Relaxed structures from a DFT study of interstitial C in CdSe (P63mc)

They can include metastable forms and reference structures, such as a clean host or a free molecule. Learned potentials proposed many of the starting structures, and made any amorphous part.

A periodic cell (CCd24Se24, net moment 2 μB), relaxed in HSE06:
49
Lattice="8.6326 0 -7.0431 -4.3163 7.476 -7.0431 4.3163 7.476 7.0431" pbc="T T T"
Cd 4.418 5.053 -10.503
Cd 1.786 8.542 -10.442
Se 4.338 4.963 -7.868
Se 2.133 8.693 -7.877
Se 6.493 8.637 -7.847
Cd 4.347 9.928 -7.084
Cd 2.153 6.186 -7.026
Cd -0.014 9.972 -6.99
Cd 8.61 9.954 -7.037
Cd 6.472 13.68 -6.988
Cd 6.506 6.156 -6.938
Se 7.803 2.478 -4.906
Se 4.154 2.502 -4.417
Se 2.256 6.224 -4.391
Se -2.142 6.386 -4.376
Se 4.362 9.931 -4.421
Se 0.129 9.997 -4.371
Se 8.603 10.055 -4.4
Se 6.488 13.627 -4.351
Se 6.649 6.184 -4.311
C 9.279 2.849 -3.911
Cd 0.022 5.099 -3.586
Cd 4.443 4.977 -3.54
Cd 2.239 8.702 -3.499
Cd 6.509 8.695 -3.532
Cd 4.326 12.386 -3.501
Cd 0.075 12.482 -3.515
Cd 8.902 4.992 -3.374
Cd -2.085 8.899 -3.447
Se 10.654 8.621 -1.002
Se 2.173 1.215 -0.869
Se -0.001 4.991 -0.948
Se 4.326 4.95 -0.894
Se 2.138 8.699 -0.86
Se 6.419 8.699 -0.883
Se -0.02 12.446 -0.869
Se 4.291 12.446 -0.851
Se 8.614 4.978 -0.766
Cd -0.079 2.429 -0.433
Cd 2.162 6.18 -0.049
Cd 6.432 6.228 0.031
Cd 4.284 9.948 0.015
Cd 8.58 9.924 -0.017
Cd 2.123 13.674 0.037
Se 2.281 6.274 2.584
Se 6.534 6.251 2.668
Se 4.26 10.046 2.66
Cd 2.091 8.746 3.405
Cd 6.359 8.732 3.532

A periodic cell (CCd24Se24, charge -1, net moment 1 μB), relaxed in HSE06:
49
Lattice="8.6326 0 -7.0431 -4.3163 7.476 -7.0431 4.3163 7.476 7.0431" pbc="T T T"
Cd 2.082 8.807 -10.258
C 1.521 9.03 -8.209
Se 4.361 4.871 -8.006
Se 6.644 8.703 -7.987
Cd 6.396 6.248 -7.052
Cd -2.193 6.282 -7.071
Cd 8.486 2.497 -6.963
Se 2.741 8.447 -6.884
Cd 4.763 10.123 -6.882
Cd 2.243 5.857 -6.827
Se -0.102 10.057 -4.569
Se 8.682 9.996 -4.5
Se 4.288 2.525 -4.435
Se -2.152 6.26 -4.422
Se 6.465 6.257 -4.405
Se 6.543 13.868 -4.432
Se 8.556 2.476 -4.341
Se 4.513 10.136 -4.255
Se 2.12 6.101 -4.216
Cd 2.171 8.791 -4.11
Cd 8.659 4.991 -3.6
Cd -2.155 8.773 -3.588
Cd 8.616 12.487 -3.615
Cd -0.084 4.912 -3.467
Cd 6.588 8.732 -3.493
Cd 4.445 12.64 -3.474
Cd 4.358 4.965 -3.444
Se 2.192 8.756 -1.219
Se 1.911 1.252 -0.949
Se 8.636 4.983 -0.924
Se 6.473 8.672 -0.864
Se 10.74 8.69 -0.94
Se -0.01 12.467 -0.937
Se -0.069 4.974 -0.831
Se 4.255 5.077 -0.833
Se 4.317 12.517 -0.84
Cd 4.14 2.482 -0.23
Cd 4.257 9.95 -0.159
Cd 2.086 6.367 -0.129
Cd 0.173 9.961 -0.113
Cd 6.465 6.17 0.032
Cd 10.783 6.224 -0.023
Cd 8.618 9.9 0.006
Se 2.149 6.273 2.549
Se 4.272 9.974 2.515
Se 6.518 6.255 2.666
Cd 4.318 5.013 3.446
Cd 2.17 8.734 3.473
Cd 6.438 8.786 3.458

A periodic cell (CCd24Se24, charge -2), relaxed in HSE06:
49
Lattice="8.6326 0 -7.0431 -4.3163 7.476 -7.0431 4.3163 7.476 7.0431" pbc="T T T"
Cd 2.18 8.724 -10.014
Se 6.69 8.839 -7.994
Se 4.051 4.964 -7.938
C 1.725 8.32 -7.943
Cd 1.635 6.224 -7.316
Cd 0.106 9.611 -7.292
Cd 6.042 6.457 -7.065
Cd 4.289 2.533 -6.953
Cd 8.531 2.603 -6.951
Cd 4.913 10.495 -6.895
Se 3.229 8.61 -6.733
Se 0.036 10.009 -4.572
Se 2.032 6.099 -4.514
Se 8.801 9.995 -4.514
Se -2.205 6.281 -4.38
Se 6.41 6.279 -4.423
Se 6.537 13.859 -4.41
Se 4.409 2.472 -4.334
Se 8.562 2.471 -4.298
Se 4.731 10.213 -4.226
Cd 2.387 8.772 -4.15
Cd 8.628 5.014 -3.674
Cd 2.178 1.307 -3.559
Cd 4.208 5.01 -3.555
Cd -2.077 8.822 -3.593
Cd -0.054 4.986 -3.454
Cd 6.721 8.727 -3.475
Cd 8.598 12.456 -3.519
Cd 4.392 12.673 -3.472
Se 2.26 8.585 -1.244
Se 8.626 5.241 -1.008
Se 1.954 1.273 -0.906
Se 4.223 4.829 -0.907
Se 10.75 8.818 -0.917
Se 3.889 12.262 -0.914
Se -0.139 12.437 -0.937
Se -0.268 5.077 -0.812
Se 6.528 8.65 -0.837
Cd 2.062 6.184 -0.168
Cd 4.278 9.79 -0.095
Cd 0.304 9.916 -0.142
Cd 6.322 6.128 -0.031
Cd 10.777 6.372 0.024
Cd 1.939 13.766 0.022
Se 2.176 6.244 2.523
Se 6.476 6.268 2.614
Se 4.33 9.983 2.564
Cd 4.332 4.96 3.453
Cd 2.248 8.699 3.497

A periodic cell (CCd24Se24), relaxed in HSE06:
49
Lattice="8.6326 0 -7.0431 -4.3163 7.476 -7.0431 4.3163 7.476 7.0431" pbc="T T T"
Cd 4.45 4.993 -10.485
Cd 1.8 8.346 -10.492
Cd 6.235 8.908 -10.519
Se 6.47 8.64 -7.879
Se 2.151 8.685 -7.921
Se 4.343 4.953 -7.849
Cd 8.595 9.941 -7.053
Cd 4.347 9.956 -7.073
Cd 2.17 6.208 -7.005
Cd 0.015 9.95 -6.989
Cd 6.475 13.65 -7.027
Cd 6.487 6.173 -6.904
Se 7.513 2.625 -4.897
Se 4.193 2.463 -4.356
Se 2.287 6.223 -4.372
Se -0.034 9.943 -4.362
Se 4.303 9.899 -4.42
Se 8.591 10.02 -4.405
Se 6.494 13.468 -4.391
Se 6.673 6.214 -4.294
Se -2.141 6.371 -4.34
C 9.087 2.948 -4.061
Cd 9.066 5.085 -3.555
Cd 10.751 8.837 -3.572
Cd 4.492 4.965 -3.523
Cd 0.054 5.138 -3.529
Cd 2.133 8.714 -3.522
Cd 6.473 8.705 -3.504
Cd 4.308 12.328 -3.46
Cd 0.137 12.43 -3.541
Se 4.355 4.937 -0.879
Se 0.027 5.022 -0.882
Se 8.653 4.966 -0.903
Se 2.148 8.736 -0.875
Se 6.439 8.707 -0.852
Se 10.703 8.653 -0.932
Se 0.004 12.433 -0.889
Se 2.177 1.186 -0.848
Se 4.31 12.45 -0.823
Cd -0.024 2.459 -0.422
Cd 2.22 6.23 -0.047
Cd 6.498 6.202 -0.015
Cd 8.594 9.932 0.048
Cd 4.298 9.951 0.049
Cd 2.123 13.643 0.076
Se 6.578 6.225 2.637
Se 2.456 6.416 2.569
Se 4.301 10.088 2.698
Cd 6.365 8.69 3.544

A periodic cell (CCd24Se24, charge +4), relaxed in DD-RSH-CAM:
49
Lattice="8.6326 0 -7.0431 -4.3163 7.476 -7.0431 4.3163 7.476 7.0431" pbc="T T T"
Se 2.744 6.575 -11.49
C 4.347 7.498 -11.54
Se 4.297 4.959 -7.888
Se 2.136 8.71 -7.896
Se 6.479 8.716 -7.903
Cd 2.136 6.21 -7.103
Cd 6.45 6.223 -7.097
Cd 4.302 9.947 -7.111
Se 6.438 6.203 -4.461
Se 2.101 6.311 -4.463
Se 4.417 9.978 -4.473
Se 8.672 1.882 -4.438
Se 4.137 2.647 -4.445
Se -2.672 6.574 -4.441
Se 8.656 9.745 -4.442
Se 0.265 10.114 -4.444
Cd 2.122 1.279 -3.479
Cd 4.259 5.119 -3.508
Cd 2.309 8.73 -3.494
Cd 6.448 8.662 -3.493
Cd 6.092 1.503 -3.36
Cd -1.697 8.989 -3.354
Cd 8.677 12.012 -3.356
Cd 0.478 4.736 -3.28
Cd 8.6 5.524 -3.286
Cd 3.862 12.166 -3.285
Se 4.295 4.998 -0.897
Se 2.166 8.681 -0.887
Se 6.429 8.694 -0.884
Se 10.719 8.718 -0.856
Se 0.002 12.394 -0.854
Se 2.194 1.278 -0.847
Se 0.003 4.957 -0.764
Se 8.604 4.999 -0.772
Se 4.276 12.408 -0.763
Cd -0.033 2.422 -0.203
Cd 10.821 6.22 -0.209
Cd 2.114 13.73 -0.204
Cd 4.331 2.549 -0.006
Cd 2.183 6.23 0.026
Cd 6.4 6.238 0.019
Cd 0.038 9.902 -0.013
Cd 4.291 9.882 0.04
Cd 8.543 9.931 -0.015
Se 2.196 6.147 2.66
Se 6.537 6.313 2.654
Se 4.268 9.953 2.674
Cd 4.399 5.08 3.561
Cd 2.205 8.624 3.554

A periodic cell (CCd24Se24, charge +3, net moment 1 μB), relaxed in DD-RSH-CAM:
49
Lattice="8.6326 0 -7.0431 -4.3163 7.476 -7.0431 4.3163 7.476 7.0431" pbc="T T T"
C 4.344 7.492 -11.607
Se 6.487 8.729 -7.865
Se 4.299 4.938 -7.837
Se 2.115 8.727 -7.849
Cd 2.142 6.217 -7.101
Cd 6.451 6.23 -7.097
Cd 4.299 9.948 -7.102
Se 8.66 1.915 -4.474
Se 2.129 6.302 -4.451
Se -2.642 6.55 -4.452
Se 4.408 9.979 -4.455
Se 7.025 14.02 -4.458
Se 4.192 2.597 -4.433
Se 6.462 6.204 -4.449
Se 8.66 9.811 -4.429
Se 0.201 10.087 -4.429
Cd 2.134 1.272 -3.489
Cd 4.286 5.075 -3.525
Cd 2.275 8.741 -3.501
Cd 6.473 8.675 -3.504
Cd -1.79 8.947 -3.352
Cd 6.176 1.453 -3.345
Cd 0.446 4.751 -3.313
Cd 8.637 5.481 -3.305
Cd 8.672 12.099 -3.333
Cd 3.89 12.207 -3.312
Se 2.159 1.251 -0.872
Se 4.279 4.984 -0.906
Se 2.159 8.706 -0.887
Se 6.444 8.687 -0.889
Se 10.744 8.7 -0.892
Se -0.004 12.429 -0.874
Se -0.012 4.956 -0.796
Se 8.622 4.994 -0.786
Se 4.279 12.432 -0.787
Cd -0.037 2.429 -0.105
Cd 10.816 6.226 -0.069
Cd 2.114 13.717 -0.075
Cd 4.267 2.528 -0.001
Cd 2.159 6.238 -0.014
Cd 6.404 6.214 -0.015
Cd 4.309 9.907 0.004
Cd 8.589 9.893 -0.011
Cd 0.036 9.959 -0.007
Se 2.203 6.17 2.623
Se 6.517 6.302 2.623
Se 4.285 9.957 2.64
Cd 2.201 8.648 3.531
Cd 4.384 5.064 3.556

A periodic cell (CCd24Se24, charge +2), relaxed in DD-RSH-CAM:
49
Lattice="8.6326 0 -7.0431 -4.3163 7.476 -7.0431 4.3163 7.476 7.0431" pbc="T T T"
Cd 4.429 5.033 -10.51
Cd 2.3 8.797 -10.511
Se 4.364 5.081 -7.875
Se 2.147 8.772 -7.891
Se 6.471 8.755 -7.864
Cd 8.662 2.519 -6.973
Cd -2.086 6.261 -6.955
Cd 2.202 6.326 -6.963
Cd 6.541 6.281 -6.969
Cd 4.288 9.95 -6.979
Cd -0.002 9.974 -6.954
Cd 6.566 13.117 -6.777
Cd 3.897 2.831 -6.746
Se 8.745 2.528 -4.36
Se 8.69 10.039 -4.406
Se 4.407 2.534 -4.262
Se -2.081 6.283 -4.335
Se 2.257 6.303 -4.323
Se 6.539 6.261 -4.339
Se 0.096 9.992 -4.317
Se 4.375 10.047 -4.338
Se 6.568 13.76 -4.301
Cd 6.521 8.764 -3.582
Cd 8.675 4.997 -3.516
Cd 0.085 5.081 -3.492
Cd -2.056 8.761 -3.457
Cd 0.102 12.494 -3.544
Cd 2.255 1.249 -3.409
Cd 4.385 5.049 -3.425
Cd 2.255 8.774 -3.42
Cd 4.393 12.529 -3.449
Se 9.914 8.183 -1.571
Se -0.008 4.967 -0.855
Se 8.646 4.989 -0.854
Se 6.571 8.7 -0.912
Se 0.122 12.473 -0.889
Se 2.153 1.263 -0.795
Se 4.38 4.98 -0.797
Se 4.386 12.538 -0.828
Se 2.237 8.692 -0.727
C 11.103 8.927 -0.713
Cd 0.018 9.975 -0.058
Cd 4.439 10.04 -0.099
Cd 2.176 6.117 0.013
Cd 6.5 6.238 0.092
Cd 2.356 8.84 2.474
Se 4.574 10.099 2.575
Se 2.224 6.252 2.693
Se 6.566 6.282 2.702

A periodic cell (CCd24Se24, charge +1, net moment 1 μB), relaxed in DD-RSH-CAM:
49
Lattice="8.6326 0 -7.0431 -4.3163 7.476 -7.0431 4.3163 7.476 7.0431" pbc="T T T"
Cd 4.418 5.028 -10.5
Cd 6.464 8.897 -10.476
Cd 1.686 8.387 -10.315
Se 4.314 4.974 -7.869
Se 6.47 8.674 -7.859
Se 2.149 8.694 -7.811
Cd 2.139 6.178 -6.977
Cd 6.45 6.188 -6.952
Cd 4.352 9.946 -7.004
Cd -0.005 9.985 -6.961
Cd 8.614 9.95 -7.02
Cd 6.483 13.668 -7.018
Se 7.734 2.464 -5.015
Se 4.304 2.522 -4.419
Se 2.249 6.223 -4.353
Se -2.174 6.402 -4.377
Se 4.33 9.901 -4.37
Se 8.617 10.033 -4.384
Se 6.492 13.596 -4.373
Se 6.625 6.211 -4.328
Se 0.038 9.997 -4.341
C 9.112 2.821 -4.016
Cd -0.005 5.141 -3.574
Cd 4.44 5.012 -3.493
Cd 2.171 8.702 -3.469
Cd 6.514 8.714 -3.488
Cd 4.331 12.353 -3.475
Cd 0.115 12.491 -3.494
Cd 8.853 5.051 -3.42
Se 10.717 8.641 -0.98
Se 2.244 1.191 -0.92
Se -0.018 5.036 -0.917
Se 4.335 4.953 -0.867
Se -0.01 12.437 -0.861
Cd 0.017 2.463 -0.831
Se 8.632 4.956 -0.817
Se 2.151 8.716 -0.829
Se 6.447 8.705 -0.842
Se 4.294 12.446 -0.829
Cd 2.181 6.202 -0.048
Cd 6.461 6.218 0.018
Cd 8.616 9.944 -0.038
Cd 4.303 9.955 0.05
Cd 2.12 13.668 0.041
Se 2.292 6.235 2.592
Se 6.569 6.236 2.654
Se 4.301 10.051 2.722
Cd 2.11 8.716 3.395
Cd 6.469 8.733 3.456

A periodic cell (CCd24Se24, net moment 2 μB), relaxed in DD-RSH-CAM:
49
Lattice="8.6326 0 -7.0431 -4.3163 7.476 -7.0431 4.3163 7.476 7.0431" pbc="T T T"
Cd 4.416 5.053 -10.502
Cd 1.79 8.546 -10.445
Se 4.338 4.963 -7.867
Se 2.134 8.693 -7.877
Se 6.492 8.635 -7.846
Cd 4.346 9.928 -7.083
Cd 2.153 6.187 -7.026
Cd -0.013 9.972 -6.991
Cd 8.61 9.954 -7.038
Cd 6.472 13.681 -6.986
Cd 6.507 6.153 -6.939
Se 7.807 2.482 -4.904
Se 4.152 2.501 -4.417
Se 2.258 6.224 -4.391
Se -2.144 6.384 -4.378
Se 4.361 9.928 -4.421
Se 0.129 9.997 -4.372
Se 8.602 10.057 -4.401
Se 6.647 6.187 -4.312
Se 6.488 13.626 -4.349
C 9.283 2.848 -3.91
Cd 0.022 5.101 -3.587
Cd 4.443 4.975 -3.54
Cd 2.239 8.7 -3.498
Cd 6.51 8.697 -3.531
Cd 4.326 12.384 -3.501
Cd 0.075 12.483 -3.515
Cd 8.895 4.998 -3.375
Cd -2.079 8.892 -3.444
Se 10.652 8.62 -1.005
Se 2.173 1.215 -0.868
Se 4.326 4.949 -0.895
Se 0 4.991 -0.95
Se 2.138 8.7 -0.859
Se 6.419 8.699 -0.882
Se -0.021 12.447 -0.869
Se 4.291 12.447 -0.851
Se 8.614 4.977 -0.767
Cd -0.08 2.43 -0.429
Cd 2.162 6.18 -0.051
Cd 6.433 6.227 0.029
Cd 4.285 9.949 0.017
Cd 8.581 9.924 -0.017
Cd 2.122 13.675 0.035
Se 2.28 6.271 2.582
Se 6.535 6.251 2.668
Se 4.257 10.047 2.663
Cd 2.089 8.744 3.403
Cd 6.358 8.732 3.532

A periodic cell (CCd24Se24, charge -1, net moment 1 μB), relaxed in DD-RSH-CAM:
49
Lattice="8.6326 0 -7.0431 -4.3163 7.476 -7.0431 4.3163 7.476 7.0431" pbc="T T T"
Cd 2.087 8.804 -10.265
C 1.515 9.032 -8.213
Se 4.359 4.869 -8.007
Se 6.646 8.704 -7.986
Cd -2.193 6.281 -7.072
Cd 6.392 6.25 -7.053
Cd 8.486 2.498 -6.963
Se 2.734 8.451 -6.888
Cd 4.759 10.119 -6.88
Cd 2.245 5.863 -6.824
Se -0.099 10.056 -4.562
Se 8.682 9.995 -4.503
Se 4.292 2.524 -4.432
Se -2.152 6.259 -4.423
Se 6.464 6.257 -4.405
Se 6.544 13.866 -4.435
Se 8.559 2.478 -4.341
Se 2.12 6.097 -4.209
Se 4.516 10.139 -4.249
Cd 2.176 8.788 -4.112
Cd 8.658 4.993 -3.6
Cd -2.154 8.772 -3.586
Cd 8.616 12.486 -3.615
Cd -0.086 4.911 -3.465
Cd 6.589 8.731 -3.491
Cd 4.444 12.641 -3.472
Cd 4.359 4.964 -3.441
Se 2.192 8.755 -1.229
Se 1.91 1.251 -0.951
Se 8.635 4.982 -0.925
Se 6.473 8.671 -0.861
Se 10.741 8.691 -0.942
Se -0.011 12.467 -0.936
Se -0.071 4.975 -0.828
Se 4.256 5.077 -0.83
Se 4.318 12.519 -0.837
Cd 4.134 2.485 -0.221
Cd 4.256 9.951 -0.164
Cd 2.085 6.367 -0.133
Cd 0.176 9.96 -0.116
Cd 6.467 6.17 0.033
Cd 10.783 6.225 -0.026
Cd 8.619 9.899 0.007
Se 2.149 6.273 2.546
Se 4.272 9.974 2.51
Se 6.518 6.255 2.667
Cd 4.317 5.015 3.447
Cd 2.17 8.735 3.472
Cd 6.438 8.787 3.456

A periodic cell (CCd24Se24, charge -2), relaxed in DD-RSH-CAM:
49
Lattice="8.6326 0 -7.0431 -4.3163 7.476 -7.0431 4.3163 7.476 7.0431" pbc="T T T"
Cd 2.185 8.725 -10.017
Se 6.698 8.841 -7.997
Se 4.051 4.96 -7.94
C 1.719 8.314 -7.944
Cd 1.642 6.217 -7.306
Cd 0.106 9.617 -7.289
Cd 6.033 6.465 -7.064
Cd 4.289 2.532 -6.951
Cd 8.531 2.606 -6.951
Cd 4.916 10.49 -6.893
Se 3.22 8.611 -6.736
Se 0.041 10.009 -4.57
Se 2.03 6.098 -4.509
Se 8.802 9.993 -4.517
Se -2.207 6.28 -4.378
Se 6.41 6.278 -4.423
Se 6.538 13.862 -4.412
Se 4.412 2.47 -4.33
Se 8.566 2.471 -4.299
Se 4.733 10.215 -4.222
Cd 2.392 8.77 -4.149
Cd 8.628 5.015 -3.675
Cd 2.178 1.308 -3.561
Cd 4.209 5.01 -3.557
Cd -2.074 8.821 -3.594
Cd -0.058 4.985 -3.451
Cd 6.722 8.726 -3.474
Cd 8.596 12.455 -3.521
Cd 4.391 12.676 -3.47
Se 2.264 8.582 -1.252
Se 8.626 5.239 -1.009
Se 1.954 1.275 -0.907
Se 4.221 4.83 -0.907
Se 10.751 8.823 -0.919
Se 3.886 12.262 -0.913
Se -0.143 12.437 -0.935
Se -0.277 5.083 -0.807
Se 6.529 8.648 -0.835
Cd 2.059 6.183 -0.17
Cd 4.279 9.791 -0.098
Cd 0.31 9.916 -0.146
Cd 6.323 6.126 -0.031
Cd 10.775 6.377 0.021
Cd 1.937 13.767 0.023
Se 2.178 6.244 2.52
Se 6.475 6.268 2.614
Se 4.33 9.984 2.562
Cd 4.331 4.96 3.454
Cd 2.249 8.698 3.496

A periodic cell (CCd24Se24), relaxed in DD-RSH-CAM:
49
Lattice="8.6326 0 -7.0431 -4.3163 7.476 -7.0431 4.3163 7.476 7.0431" pbc="T T T"
Cd 4.448 4.992 -10.484
Cd 1.802 8.349 -10.494
Cd 6.24 8.899 -10.519
Se 6.468 8.638 -7.878
Se 2.153 8.686 -7.921
Se 4.342 4.953 -7.847
Cd 8.594 9.941 -7.055
Cd 4.346 9.956 -7.071
Cd 2.171 6.209 -7.005
Cd 0.015 9.95 -6.992
Cd 6.474 13.652 -7.027
Cd 6.489 6.17 -6.905
Se 7.519 2.631 -4.893
Se 4.19 2.46 -4.355
Se 2.292 6.223 -4.371
Se -0.038 9.943 -4.362
Se 4.3 9.897 -4.419
Se 8.589 10.021 -4.408
Se 6.494 13.467 -4.391
Se 6.671 6.217 -4.293
Se -2.143 6.366 -4.343
C 9.092 2.952 -4.056
Cd 9.058 5.098 -3.556
Cd 10.748 8.835 -3.574
Cd 4.493 4.96 -3.524
Cd 0.056 5.141 -3.528
Cd 2.13 8.712 -3.521
Cd 6.473 8.708 -3.502
Cd 4.31 12.326 -3.46
Cd 0.139 12.43 -3.541
Se 4.356 4.936 -0.88
Se 0.027 5.021 -0.882
Se 8.654 4.963 -0.906
Se 2.149 8.738 -0.875
Se 6.439 8.708 -0.85
Se 10.7 8.651 -0.935
Se 0.003 12.434 -0.89
Se 2.177 1.186 -0.847
Se 4.311 12.45 -0.823
Cd -0.027 2.458 -0.414
Cd 2.22 6.231 -0.05
Cd 6.5 6.201 -0.017
Cd 8.595 9.932 0.048
Cd 4.298 9.952 0.051
Cd 2.123 13.644 0.072
Se 6.582 6.224 2.636
Se 2.459 6.414 2.565
Se 4.298 10.09 2.702
Cd 6.363 8.689 3.544

A periodic cell (CCd24Se24, charge +1, atomic moments summing to 0.6 μB), relaxed in r2SCAN+rVV10:
49
Lattice="8.6326 0 -7.0431 -4.3163 7.476 -7.0431 4.3163 7.476 7.0431" pbc="T T T"
Cd 4.347 5.015 -10.527
Cd 2.234 8.738 -10.517
Cd 6.484 8.735 -10.543
Se 4.315 5.101 -7.883
Se 6.413 8.646 -7.906
Se 2.15 8.803 -7.882
Cd -2.077 6.212 -7.029
Cd 6.568 6.182 -6.973
Cd 2.155 6.344 -6.979
Cd -0.011 9.997 -6.983
Cd 4.329 9.996 -7.004
Cd 8.591 2.306 -6.937
Cd 6.712 13.644 -6.934
Cd 3.826 2.81 -6.812
Se 8.563 10.058 -4.52
Se -2.159 6.257 -4.393
Se 4.304 9.99 -4.361
Se 4.346 2.508 -4.306
Se 8.664 2.553 -4.323
Se 2.159 6.24 -4.338
Se 6.505 6.247 -4.344
Se 0.019 9.972 -4.346
Se 6.491 13.732 -4.33
Cd 6.478 8.752 -3.556
Cd -0.029 5.027 -3.487
Cd 4.333 5.024 -3.469
Cd 2.174 8.73 -3.463
Cd 4.322 12.472 -3.499
Cd 2.184 1.23 -3.447
Cd 8.638 5.034 -3.409
Se 9.884 8.745 -1.512
Se -0.046 4.789 -0.86
Se 6.406 8.694 -0.893
Se 0.124 12.431 -0.948
Se 4.393 12.471 -0.862
Se 2.178 1.239 -0.824
Se 4.39 4.993 -0.838
Se 8.786 5.025 -0.788
Se 2.117 8.626 -0.797
C 11.254 8.383 -0.493
Cd 2.123 6.054 -0.061
Cd -0.084 9.943 -0.149
Cd 4.265 9.979 -0.051
Cd 6.58 6.204 0.017
Se 2.155 6.173 2.593
Se 6.519 6.264 2.647
Se 4.417 10.025 2.616
Cd 2.184 8.754 2.683
Cd 4.362 5.014 3.454
